Relaxed structures: La6ZrO12

One point defect at a time was put into La6ZrO12: O interstitial; La interstitial; Cu interstitial. The perfect cell has 38 atoms. Its lattice was held, and the atoms relaxed.

A neutral O interstitial in La6ZrO12 (R-3), 38-atom cell, relaxed in r2SCAN:
39
Lattice="5.2161 3.0115 -6.6032 -5.2161 3.0115 -6.6032 0 6.023 6.6032" pbc="T T T"
Zr -0.015 6.012 -13.154
O -1.356 4.244 -9.178
O -0.763 8.038 -9.245
O 2.159 5.662 -9.122
O -2.157 6.345 -7.295
O 1.394 7.764 -7.296
O 0.793 3.969 -7.214
La -0.841 8.419 -6.895
La -1.605 4.138 -6.659
La 2.428 5.564 -6.661
O 3.399 3.328 -5.502
O -3.969 4.381 -5.493
O 0.571 10.269 -5.503
O -0.263 6.759 -5.062
O -0.589 7.899 -4.403
O -1.22 4.5 -4.21
O 1.885 5.537 -4.233
La -0.821 2.277 -3.36
La 3.577 7.153 -3.426
La -2.879 8.599 -3.335
La 2.824 3.408 -3.147
La -3.55 4.877 -3.139
Zr 0.08 5.821 -3.087
La 0.877 9.779 -3.066
O -1.759 6.419 -2.265
O 1.2 7.388 -2.247
O 0.624 4.176 -2.141
O 3.996 7.689 -1.078
O -0.608 1.742 -0.972
O -3.406 8.663 -0.996
La 0.824 3.631 0.216
La -2.452 6.504 0.164
La 1.618 7.883 0.179
O -1.387 4.324 0.728
O 2.198 5.647 0.744
O -0.771 8.047 0.731
O -2.181 6.372 2.625
O 0.774 3.981 2.674
O 1.37 7.689 2.655

A neutral O interstitial in La6ZrO12 (R-3), 38-atom cell, relaxed in PBEsol:
39
Lattice="5.1678 2.9837 -6.5494 -5.1678 2.9837 -6.5494 0 5.9673 6.5494" pbc="T T T"
Zr -0.013 5.957 -13.045
O -0.751 7.968 -9.166
O -1.35 4.208 -9.095
O 2.144 5.604 -9.041
O 0.781 3.925 -7.163
O -2.137 6.295 -7.238
O 1.387 7.686 -7.239
La -0.83 8.345 -6.836
La -1.593 4.099 -6.606
La 2.409 5.507 -6.607
O 3.354 3.303 -5.461
O -3.922 4.349 -5.45
O 0.567 10.159 -5.464
O -0.263 6.699 -5.026
O -0.588 7.831 -4.356
O -1.217 4.452 -4.173
O 1.877 5.483 -4.194
La 3.541 7.086 -3.399
La -0.812 2.258 -3.334
La -2.849 8.515 -3.31
La 2.796 3.38 -3.12
La -3.517 4.832 -3.111
Zr 0.079 5.764 -3.065
La 0.867 9.686 -3.042
O -1.757 6.363 -2.246
O 1.196 7.332 -2.232
O 0.623 4.119 -2.129
O 3.949 7.615 -1.068
O -0.604 1.74 -0.96
O -3.363 8.581 -0.987
La 0.816 3.596 0.216
La -2.43 6.445 0.163
La 1.606 7.81 0.177
O -1.379 4.287 0.727
O 2.18 5.589 0.746
O -0.761 7.979 0.731
O 0.763 3.941 2.647
O -2.163 6.319 2.596
O 1.365 7.617 2.624

A neutral La interstitial in La6ZrO12 (R-3), 38-atom cell, relaxed in r2SCAN:
{"group": "R3", "cell": {"a": 10.432, "c": 19.81}, "sites": [["La", "3a", 0, 0, 0.366], ["La", "9b", 0.0385, 0.7792, 0.6756], ["La", "9b", 0.0503, 0.7942, 0.1741], ["La", "9b", 0.0918, 0.3629, 0.9859], ["La", "9b", 0.1278, 0.4083, 0.4884], ["O", "9b", 0.0302, 0.8377, 0.5582], ["O", "9b", 0.0308, 0.8221, 0.3027], ["O", "9b", 0.0372, 0.8079, 0.7973], ["O", "9b", 0.0512, 0.856, 0.0533], ["O", "9b", 0.1385, 0.4333, 0.8682], ["O", "9b", 0.1426, 0.4458, 0.3651], ["O", "9b", 0.1826, 0.0338, 0.4465], ["O", "9b", 0.1927, 0.0583, 0.9428], ["Zr", "3a", 0, 0, 0.0007], ["Zr", "3a", 0, 0, 0.5199]]}

A neutral La interstitial in La6ZrO12 (R-3), 38-atom cell, relaxed in PBEsol:
{"group": "R3", "cell": {"a": 10.336, "c": 19.648}, "sites": [["La", "3a", 0, 0, 0.3661], ["La", "9b", 0.0392, 0.7794, 0.6757], ["La", "9b", 0.05, 0.7941, 0.1742], ["La", "9b", 0.0929, 0.3644, 0.986], ["La", "9b", 0.1278, 0.4082, 0.4884], ["O", "9b", 0.0312, 0.8365, 0.5578], ["O", "9b", 0.032, 0.8228, 0.3024], ["O", "9b", 0.0382, 0.8087, 0.7971], ["O", "9b", 0.0513, 0.8546, 0.0533], ["O", "9b", 0.1389, 0.4331, 0.8684], ["O", "9b", 0.1432, 0.4457, 0.3653], ["O", "9b", 0.1832, 0.0343, 0.4467], ["O", "9b", 0.1936, 0.0583, 0.9428], ["Zr", "3a", 0, 0, 0.0008], ["Zr", "3a", 0, 0, 0.52]]}

A neutral Cu interstitial in La6ZrO12 (R-3), 38-atom cell, spin-polarized, relaxed in r2SCAN:
39
Lattice="5.2161 3.0115 -6.6032 -5.2161 3.0115 -6.6032 0 6.023 6.6032" pbc="T T T"
Zr -0.032 5.984 -13.122
O -1.364 4.301 -9.165
O 2.178 5.66 -9.192
O -0.746 8.061 -9.178
O 0.862 4.051 -7.236
O -2.094 6.319 -7.205
O 1.31 7.728 -7.198
La 2.51 5.634 -6.786
La -0.884 8.352 -6.761
La -1.542 4.054 -6.731
O 3.447 3.483 -5.467
O -3.948 4.188 -5.413
O 0.435 10.255 -5.448
O -1.156 4.577 -4.382
O 1.897 5.937 -4.432
O -0.803 7.744 -4.374
Zr 0.02 6.04 -3.639
La -0.835 2.247 -3.442
La 3.764 7.169 -3.346
La -2.863 8.652 -3.326
La 2.882 3.44 -3.087
La -3.572 4.841 -3.071
La 0.809 9.735 -3.095
O 0.656 4.362 -2.25
O -1.48 6.19 -2.005
O 0.915 7.161 -1.991
O -3.428 8.556 -1.055
O -0.503 1.719 -1.04
O 3.916 7.656 -1.039
Cu 0.036 5.861 -0.935
O -1 4.71 0.149
O 1.564 5.696 0.139
La 0.941 3.333 0.215
La -2.626 6.564 0.259
La 1.684 8.079 0.262
O -0.765 7.993 0.693
O 0.859 3.934 2.607
O -2.205 6.278 2.656
O 1.419 7.713 2.652

A neutral Cu interstitial in La6ZrO12 (R-3), 38-atom cell, spin-polarized, relaxed in PBEsol:
39
Lattice="5.1678 2.9837 -6.5494 -5.1678 2.9837 -6.5494 0 5.9673 6.5494" pbc="T T T"
O -1.353 4.247 -9.078
O 2.156 5.603 -9.108
O -0.731 8.009 -9.093
O 0.834 4.023 -7.168
O -2.066 6.275 -7.164
O 1.301 7.671 -7.144
La -1.549 4.03 -6.669
La 2.478 5.593 -6.723
La -0.875 8.284 -6.69
Zr -0.039 11.897 -6.482
O 3.391 3.462 -5.445
O -3.92 4.181 -5.396
O 0.424 10.162 -5.392
O 1.921 5.885 -4.377
O -1.231 4.559 -4.338
O -0.753 7.651 -4.324
Zr 0.054 5.913 -3.554
La -0.779 2.293 -3.387
La 3.758 7.112 -3.344
La -2.797 8.535 -3.313
La 2.839 3.417 -3.087
La -3.525 4.802 -3.061
La 0.805 9.612 -3.054
O 0.684 4.156 -2.386
O -1.485 6.135 -1.968
O 0.89 7.112 -1.951
O -0.525 1.715 -1.026
O 3.875 7.578 -1.032
O -3.394 8.477 -1.043
Cu 0.003 5.853 -0.867
La 0.915 3.32 0.15
O -1.017 4.665 0.194
O 1.567 5.64 0.154
La -2.607 6.517 0.274
La 1.671 8.002 0.252
O -0.769 7.972 0.728
O 0.864 3.883 2.554
O -2.19 6.228 2.639
O 1.432 7.585 2.597
